Relaxed structures: AgH4WNS4

In AgH4WNS4, one N atom in 4 was replaced by Si, P or Se. All runs used one cell of 44 atoms, in which the atoms and the lattice relaxed.

Si substituting for N in AgH4WNS4 (I-4), 1 in 4, relaxed in r2SCAN+D3(BJ) (VASP):
44
Lattice="0.0257 8.0204 -5.8673 0.0224 7.9614 5.7878 8.0306 0.0535 -5.8298" pbc="T T T"
H 4.418 6.953 -8.193
S 7.228 6.365 -7.528
Si 4.013 8.069 -7.321
S 5.775 11.247 -7.152
H 2.876 7.646 -6.486
H 5.148 8.452 -6.464
Ag 7.98 0.149 -5.776
H 7.483 11.963 -5.349
H 7.611 4.396 -5.203
S 4.913 5.647 -4.789
S 3.131 10.464 -4.829
S 5.023 13.64 -4.695
S 1.582 7.021 -4.198
S 6.461 9.027 -4.188
H 7.493 3.131 -4.11
S 6.421 0.969 -3.996
H 7.666 11.645 -3.72
Ag 3.991 12.016 -3.062
Ag 4.131 4.068 -3.022
W 0.052 7.945 -2.898
W 8.001 8.12 -2.906
H 3.584 1.202 -2.278
H 3.72 8.487 -2.228
S 7.031 6.517 -1.704
S 1.037 9.516 -1.697
S 0.77 1.749 -1.645
H 5.021 7.695 -1.507
N 4.037 7.994 -1.39
S 5.586 11.036 -1.374
S 2.517 5.037 -1.335
H 3.455 7.148 -1.254
S 2.344 12.809 -1.341
H 3.947 8.623 -0.583
W 3.997 11.97 -0.154
W 4.092 4.078 -0.102
Ag 0.063 7.936 0.014
S 3.099 10.391 1.121
H 0.943 11.388 1.085
H 0.979 3.611 1.23
N 0.102 11.959 1.276
N 0.013 3.911 1.449
H 0.4 12.936 1.433
S 1.619 7.124 1.793
H 0.027 4.593 2.215

Si substituting for N in AgH4WNS4 (I-4), 1 in 4, relaxed in rev-vdW-DF2 (VASP):
44
Lattice="0.0307 8.0483 -5.8621 0.0277 7.9744 5.7625 8.0606 0.0662 -5.8143" pbc="T T T"
H 4.471 7.001 -8.191
S 7.249 6.399 -7.492
Si 4.029 8.111 -7.305
S 5.804 11.285 -7.159
H 2.898 7.642 -6.461
H 5.166 8.529 -6.444
Ag 7.981 0.14 -5.749
H 7.525 12 -5.35
H 7.655 4.416 -5.215
S 4.923 5.701 -4.788
S 3.145 10.485 -4.841
S 5.043 13.699 -4.699
S 1.59 7.037 -4.193
S 6.484 9.06 -4.18
H 7.512 3.131 -4.121
S 6.422 0.983 -3.97
H 7.714 11.664 -3.709
H 8.07 4.661 -3.6
Ag 4.027 12.04 -3.077
Ag 4.143 4.103 -3.027
W 0.051 7.974 -2.888
W 8.036 8.143 -2.896
H 3.549 1.218 -2.265
H 3.734 8.514 -2.264
S 7.061 6.511 -1.711
S 1.045 9.566 -1.697
S 0.767 1.755 -1.609
H 5.052 7.707 -1.545
N 4.06 8.016 -1.421
S 5.646 11.083 -1.393
S 2.363 12.852 -1.37
S 2.508 5.06 -1.345
H 3.468 7.163 -1.278
H 3.978 8.652 -0.604
W 4.028 12.01 -0.177
W 4.101 4.095 -0.114
Ag 0.09 7.972 0.016
S 3.127 10.41 1.096
H 0.976 11.413 1.069
H 0.994 3.608 1.234
N 0.12 11.981 1.267
N 0.014 3.91 1.437
H 0.415 12.971 1.434
S 1.655 7.152 1.793

P substituting for N in AgH4WNS4 (I-4), 1 in 4, relaxed in r2SCAN+D3(BJ) (VASP):
44
Lattice="0.02 7.9563 -5.8367 0.0263 7.9124 5.7767 7.9648 0.0452 -5.8024" pbc="T T T"
H 4.48 6.969 -8.117
S 7.176 6.3 -7.532
P 4.002 7.999 -7.305
S 5.707 11.153 -7.122
H 2.971 7.513 -6.499
H 5.04 8.478 -6.506
H 7.524 4.391 -5.168
H 7.662 12.398 -5.187
S 4.901 5.672 -4.796
S 3.089 10.327 -4.817
S 4.982 13.524 -4.603
N 7.952 3.933 -4.358
S 1.591 7.001 -4.252
N 7.99 11.917 -4.347
S 6.424 8.965 -4.249
H 7.405 11.076 -4.192
H 7.394 3.095 -4.113
S 6.329 0.964 -4.002
H 7.964 4.591 -3.571
H 7.915 12.556 -3.545
Ag 4.078 4.16 -2.979
Ag 3.967 11.826 -3.011
W 0.063 7.899 -2.944
W 7.957 8.049 -2.939
H 3.497 1.078 -2.269
H 3.593 8.455 -2.105
S 6.954 6.446 -1.77
S 1.047 9.482 -1.765
S 0.805 1.714 -1.684
H 4.963 7.664 -1.507
S 2.463 5.034 -1.255
N 3.989 7.948 -1.309
S 5.545 10.921 -1.276
S 2.329 12.756 -1.327
H 3.427 7.092 -1.144
H 3.958 8.562 -0.487
W 4.053 4.042 -0.07
W 3.961 11.915 -0.106
Ag 0.157 7.893 -0.036
Ag 7.877 8.021 -0.031
H 0.951 3.589 1.221
S 3.045 10.377 1.215
H 1.005 11.567 1.332
S 1.665 7.047 1.78

P substituting for N in AgH4WNS4 (I-4), 1 in 4, relaxed in rev-vdW-DF2 (VASP):
44
Lattice="0.0252 7.9716 -5.8331 0.0327 7.914 5.7545 7.9936 0.0578 -5.7887" pbc="T T T"
H 4.543 6.999 -8.117
S 7.206 6.306 -7.519
P 4.021 8.022 -7.296
S 5.739 11.173 -7.117
H 2.993 7.491 -6.488
H 5.054 8.54 -6.487
H 7.555 4.407 -5.168
H 7.7 12.409 -5.218
S 4.914 5.705 -4.775
S 3.102 10.339 -4.81
S 5.004 13.57 -4.601
N 8.031 11.933 -4.364
N 7.982 3.947 -4.345
S 1.628 7.025 -4.24
S 6.436 8.984 -4.237
H 7.439 11.085 -4.199
H 7.418 3.097 -4.103
S 6.346 0.979 -3.99
H 7.984 4.613 -3.551
H 7.956 12.587 -3.56
Ag 4.086 4.162 -2.972
Ag 3.999 11.854 -3.013
W 0.071 7.916 -2.937
W 7.991 8.062 -2.931
H 3.472 1.083 -2.268
H 3.618 8.467 -2.156
S 6.991 6.436 -1.763
S 0.811 1.727 -1.665
S 1.044 9.517 -1.748
H 4.994 7.668 -1.536
S 2.456 5.045 -1.257
N 4.01 7.962 -1.345
S 5.596 10.95 -1.286
S 2.34 12.779 -1.337
H 3.437 7.1 -1.175
H 3.975 8.589 -0.52
W 4.064 4.054 -0.069
W 3.988 11.933 -0.114
Ag 0.152 7.9 -0.035
Ag 7.922 8.025 -0.03
H 0.965 3.588 1.226
S 3.067 10.368 1.198
H 1.028 11.564 1.302
S 1.688 7.055 1.77

Se substituting for N in AgH4WNS4 (I-4), 1 in 4, spin-polarized, relaxed in r2SCAN+D3(BJ) (VASP):
44
Lattice="-0.0199 7.9492 -5.8064 -0.0205 7.9836 5.8539 8.0191 -0.0375 -5.8303" pbc="T T T"
S 7.127 6.291 -7.519
H 5.088 7.192 -7.362
Se 3.837 7.969 -7.098
H 5.304 9.852 -6.991
S 5.693 11.166 -6.947
Ag 7.951 0.056 -5.81
Ag 7.973 7.924 -5.791
H 7.614 3.862 -5.442
H 7.567 12.45 -4.885
S 4.914 5.523 -4.656
S 3.057 10.424 -4.577
S 4.928 13.637 -4.456
S 1.57 7.056 -4.145
S 6.337 8.936 -4.138
N 7.919 11.931 -4.077
S 6.438 0.977 -4.027
H 7.363 11.065 -3.963
H 7.544 3.408 -3.843
H 7.825 12.532 -3.244
Ag 3.994 4.006 -2.86
W 0.024 7.977 -2.875
W 7.887 7.972 -2.878
Ag 3.954 11.97 -2.821
H 3.624 8.466 -2.374
S 0.87 1.624 -1.746
S 6.893 6.439 -1.623
H 4.907 7.647 -1.641
S 0.98 9.539 -1.636
N 3.929 7.965 -1.535
H 3.329 7.13 -1.392
S 2.394 5.053 -1.226
S 5.533 10.93 -1.154
S 2.267 12.837 -1.124
H 2.806 14.177 -1.126
H 3.856 8.592 -0.729
W 3.967 4.173 0.07
W 3.979 11.868 0.086
H 1.004 3.409 1.191
N 0.097 3.918 1.282
S 3.016 10.328 1.326
H 0.297 4.896 1.549
H 0.886 11.71 1.615
S 1.443 6.969 1.789
H 3.528 8.041 3.122

Se substituting for N in AgH4WNS4 (I-4), 1 in 4, spin-polarized, relaxed in rev-vdW-DF2 (VASP):
44
Lattice="-0.0068 8.0077 -5.8311 -0.0422 7.9816 5.7959 8.0625 -0.0115 -5.8375" pbc="T T T"
S 7.193 6.334 -7.577
H 5.152 7.252 -7.403
Se 3.906 8.064 -7.107
H 5.19 9.876 -7.053
S 5.697 11.196 -7.005
Ag 8.015 0.076 -5.813
W 4.026 3.928 -5.771
Ag 8.026 7.978 -5.834
H 7.495 3.964 -5.437
H 7.755 12.452 -5.049
S 4.904 5.622 -4.653
S 3.062 10.484 -4.655
S 4.93 13.714 -4.526
S 1.63 7.13 -4.169
S 6.371 8.988 -4.186
H 7.405 11.111 -4.073
S 6.464 0.983 -4.047
H 7.558 3.428 -3.849
H 7.915 12.594 -3.378
Ag 4.001 4.08 -2.869
W 0.044 8.029 -2.906
W 7.931 8.005 -2.926
Ag 3.993 12.022 -2.882
H 3.646 0.22 -2.738
H 3.582 8.384 -2.448
S 0.907 1.637 -1.721
S 6.924 6.45 -1.676
H 4.938 7.65 -1.716
S 0.979 9.611 -1.651
N 3.96 7.994 -1.568
H 3.365 7.181 -1.283
S 2.387 5.09 -1.214
S 5.574 10.974 -1.213
S 2.242 12.848 -1.206
H 2.702 14.189 -1.244
H 3.957 8.729 -0.84
W 3.973 4.168 0.046
H 0.91 3.443 1.068
N 0.016 3.951 1.256
S 2.983 10.37 1.292
H 0.248 4.925 1.556
H 0.947 11.628 1.573
N -0.041 11.961 1.649
S 1.459 6.971 1.749
